Crystal record: Rh2GaB2 (I4/mmm)

The starting structure is a calculated one from the Alexandria database (agm002910438).

How was it computed?
We optimised the atoms and lattice with plane-wave r2SCAN in our DFT code, keeping the symmetry. For comparison we relaxed it with the hybrid HSE06 (our DFT code).

Computing times, on virtual CPUs of a shared AMD EPYC server
Method | k-points | One run
r2SCAN (our DFT code) | 13×13×13 | 48 s on 1 CPU
r2SCAN-L (VASP) | 13×13×13 | not given
r2SCAN+D3(BJ)-ATM (our DFT code) | 13×13×13 | 27 s on 1 CPU
HSE06 (our DFT code) | 11×11×11 | 27 s on 8 CPUs
HISS+SOC (our DFT code) | 11×11×11 | 76 s on 16 CPUs
PBEsol+DMFT (w2dynamics) | 16×16×16 | not given
One run is the wall time to compute the 5-atom cell from scratch, at fixed geometry with those k-points, plus any analysis of its bands, orbitals and charges, which differs between methods. DMFT's k-points and times are for primitive cells, which can have fewer atoms, and one run covers its bands and all the iterations of its loop.

The plasma energy is the unscreened one, from the bands' slopes on the Fermi surface, which was sampled on a fine grid of its own, and not on the k-mesh. It is not the plasmon's energy, which is shifted by transitions between bands. Among metals that have been measured, Drude fits to optical data mostly come within 10% of such values for simple and noble metals. They are up to about 40% lower for transition metals and their compounds, and lower still for strongly correlated ones. The mean over directions is a root mean square, and can be far from the value in any one direction: here the values in the basal plane and along c differ by a factor of up to 1.9. The product ρλ of resistivity and mean free path follows from the Fermi surface alone, which was sampled on a fine grid of its own, and not on the k-mesh. It assumes one mean free path λ for all electrons, and gives neither ρ nor λ by itself. The smaller it is, the less resistivity a thin film's or wire's surfaces add. As a guide to real films it is rough: among metals that have been measured, fits to resistivity against thickness match it for some, and are larger for most, at times tenfold. The mean over directions is a harmonic one, and can be far from the value in any one direction: here the values in the basal plane and along c differ by a factor of up to 3.8. HSE06 tends to make a metal's bands too wide and its moments too large, so a GGA is often nearer to measurement.

Where are the atoms?
The crystal is tetragonal (I4/mmm). Its primitive cell in extended XYZ format, in Å:
5
Lattice="0 -3.0085 0 -3.0085 0 0 1.5043 -1.5043 -6.1161" pbc="T T T"
B -1.504 -3.009 -3.058
B 0 -1.504 -3.058
Ga 0 0 0
Rh -1.504 -1.504 -1.52
Rh 0 -3.009 -4.596

What does the calculation predict?
Formation energy (eV/atom): r2SCAN gives −0.370, HSE06 gives −0.487
Volume per atom (Å³): r2SCAN gives 11.07, HSE06 gives 10.96
Drude plasma energy (mean over directions), in eV: r2SCAN gives 4.33
Resistivity times mean free path, ρλ (mean over directions), in 10⁻¹⁶ Ω m²: r2SCAN gives 13.4

It has no band gap in r2SCAN, and the states at the Fermi level are mainly Rh d. It has none in HSE06 or HISS+SOC either. The machine-learned potential MACE-MPA-0 has no result, as it relaxes the crystal to another structure. Dynamical mean-field theory (PBEsol+DMFT in w2dynamics; U = 4.5 eV and J = 0.67 eV on Rh d) describes the paramagnet at 600 K. Such results depend on U and J. The paramagnet is a Fermi liquid. It has a mass enhancement of 1.1 and no large unscreened d moment.

What is known of its stability?
At 0 K, PBEsol in the program Quantum ESPRESSO finds no imaginary vibration at the zone centre.